Crystal record: Li6EuAl6 (C2/m)

The starting structure is that of HoCu6Al6 (Immm), with Ho replaced by Eu, and Cu replaced by Li.

Method
VASP relaxed the atoms and the lattice in PBE+U, with PBE PAW potentials (Li_sv, Al, Eu), a 520 eV cutoff, Gaussian smearing of 0.1 eV, U = 6 eV on Eu f and 4×4×4 k-points along the computed cell's own vectors. The spins are collinear and spin–orbit coupling is left out, so no moment has an orbital part. An atom's moment is the part within a sphere round it, so the atoms' moments needn't add up to the cell's. In a test, a search of spin orders like the one below ended with antiparallel spins for three in four known antiferromagnets, and with parallel ones for seven in eight ferromagnets.

Computing times, on virtual CPUs of a shared server
Method | k-points | Work | Runs | Total CPU time
PBE+U (VASP) | 4×4×4 | 1 cell of 26 atoms, relaxed | 11 | 16 h
A total includes any relaxation, mostly from another method's geometry, and further runs for band edges, spin states, other properties or references, whose cells and meshes can differ.

The relaxed crystal lies within 0.1 Å of the higher symmetry Immm. In a test of crystals so near a higher symmetry, about one in twenty had stopped over 1 meV per atom short of its minimum. The PBE+U formation energy is against the pure elements, each relaxed by the same method, and has no fitted corrections. In a test on known compounds, such values lay typically 0.05 eV per atom from measured enthalpies, and over 0.18 in one case of ten. It doesn't show whether the crystal is stable against other compounds.

Structure
The crystal is monoclinic (C2/m). Its 26-atom cell in fractional coordinates:
a, b, c = 7.175, 7.175, 10.368 Å; α, β, γ = 74.64°, 71.16°, 98.67°
Li 0.5 0 0
Li 0.25 0 0.25
Li 0.75 0.5 0.25
Li 0 0.5 0
Li 0.8624 0.7762 0.3614
Li 0.6376 0.2238 0.1386
Li 0 0 0.5
Li 0.75 0 0.75
Li 0.25 0.5 0.75
Li 0.5 0.5 0.5
Li 0.3624 0.7762 0.8614
Li 0.1376 0.2238 0.6386
Al 0.3584 0.3584 0
Al 0.6416 0.6416 0
Al 0.3181 0.3612 0.3207
Al 0.1819 0.6388 0.1793
Al 0.5133 0.7633 0.25
Al 0.9867 0.2367 0.25
Al 0.8584 0.3584 0.5
Al 0.1416 0.6416 0.5
Al 0.8181 0.3612 0.8207
Al 0.6819 0.6388 0.6793
Al 0.0133 0.7633 0.75
Al 0.4867 0.2367 0.75
Eu 0 0 0
Eu 0.5 0 0.5

Spin moments in μB, in the same order of atoms:
PBE+U: 0.00 0.00 0.00 0.00 0.00 0.00 0.00 0.00 0.00 0.00 0.00 0.00 0.00 0.00 0.00 0.00 0.00 0.00 0.00 0.00 0.00 0.00 0.00 0.00 6.74 −6.74

Results
Net spin moment of the 26-atom cell: PBE+U gives 0.00 μB
Formation energy: PBE+U gives −0.166 eV/atom
Volume: PBE+U gives 18.10 Å³ per atom

In PBE+U the state given has antiparallel spins that cancel, and no gap or one of under 0.1 eV. Its spins started with sizes of 7 μB on Eu. The cell was doubled to hold this order. The crystal was first relaxed from a start with parallel spins, and two other patterns of signs were then tried at that geometry. The lower lay 2 meV per atom of Eu below the first state, so it was relaxed in its turn and is the one given. The first had parallel spins, with a net moment of 14.32 μB for this cell. So small a difference leaves the true order open. The relaxation kept the symmetry of the atoms and their starting spins. Any distortions of under 0.02 Å were then averaged out. The crystal started in the space group Immm and ended in C2/m. That change may belong to this one state at 0 K, and need not be seen in a sample.